Relaxed structures: InGa3Te4

In InGa3Te4, one In atom in 4 was replaced by Zn, Sn or Pb. All runs used one cell of 32 atoms, in which the atoms and the lattice relaxed.

Zn substituting for In in InGa3Te4 (P3m1), 1 in 4, relaxed in PBE+D3(BJ) (GPAW):
{"group": "P3m1", "cell": {"a": 8.255, "c": 16.567}, "sites": [["Ga", "1a", 0, 0, 0.1839], ["Ga", "1c", "2/3", "1/3", 0.6761], ["Ga", "1c", "2/3", "1/3", 0.8243], ["Ga", "3d", 0.0024, 0.5012, 0.1663], ["Ga", "3d", 0.1668, 0.3335, 0.8241], ["Ga", "3d", 0.1669, 0.3338, 0.676], ["In", "3d", 0.0023, 0.5011, 0.3238], ["Te", "1a", 0, 0, 0.6007], ["Te", "1a", 0, 0, 0.8997], ["Te", "1c", "2/3", "1/3", 0.0924], ["Te", "1c", "2/3", "1/3", 0.4114], ["Te", "3d", 0.0001, 0.5, 0.6003], ["Te", "3d", 0.0003, 0.5002, 0.9001], ["Te", "3d", 0.1613, 0.3227, 0.4079], ["Te", "3d", 0.1627, 0.3255, 0.0949], ["Zn", "1a", 0, 0, 0.3316]]}

Sn substituting for In in InGa3Te4 (P3m1), 1 in 4, relaxed in PBE+D3(BJ) (GPAW):
{"group": "P3m1", "cell": {"a": 8.251, "c": 16.892}, "sites": [["Ga", "1a", 0, 0, 0.1619], ["Ga", "1c", "2/3", "1/3", 0.6786], ["Ga", "1c", "2/3", "1/3", 0.824], ["Ga", "3d", 0.0006, 0.5003, 0.1669], ["Ga", "3d", 0.1671, 0.3341, 0.6789], ["Ga", "3d", 0.1671, 0.3342, 0.8243], ["In", "3d", 0.501, 0.0019, 0.3219], ["Sn", "1a", 0, 0, 0.3264], ["Te", "1a", 0, 0, 0.6047], ["Te", "1a", 0, 0, 0.8983], ["Te", "1c", "2/3", "1/3", 0.0929], ["Te", "1c", "2/3", "1/3", 0.4125], ["Te", "3d", 0, 0.5, 0.6037], ["Te", "3d", 0.17, 0.3401, 0.0905], ["Te", "3d", 0.1701, 0.3402, 0.4148], ["Te", "3d", 0.5002, 0.0005, 0.8991]]}

Pb substituting for In in InGa3Te4 (P3m1), 1 in 4, relaxed in PBE+D3(BJ) (GPAW):
{"group": "P3m1", "cell": {"a": 8.263, "c": 16.93}, "sites": [["Ga", "1a", 0, 0, 0.1532], ["Ga", "1c", "2/3", "1/3", 0.679], ["Ga", "1c", "2/3", "1/3", 0.8237], ["Ga", "3d", 0.0013, 0.5007, 0.1687], ["Ga", "3d", 0.167, 0.3339, 0.6791], ["Ga", "3d", 0.1671, 0.3342, 0.8242], ["In", "3d", 0.0025, 0.5013, 0.3236], ["Pb", "1a", 0, 0, 0.3216], ["Te", "1a", 0, 0, 0.6051], ["Te", "1a", 0, 0, 0.898], ["Te", "1c", "2/3", "1/3", 0.0952], ["Te", "1c", "2/3", "1/3", 0.4105], ["Te", "3d", 0.1713, 0.3426, 0.4167], ["Te", "3d", 0.1731, 0.3462, 0.0892], ["Te", "3d", 0.5002, 0.0003, 0.6045], ["Te", "3d", 0.5005, 0.0009, 0.8986]]}
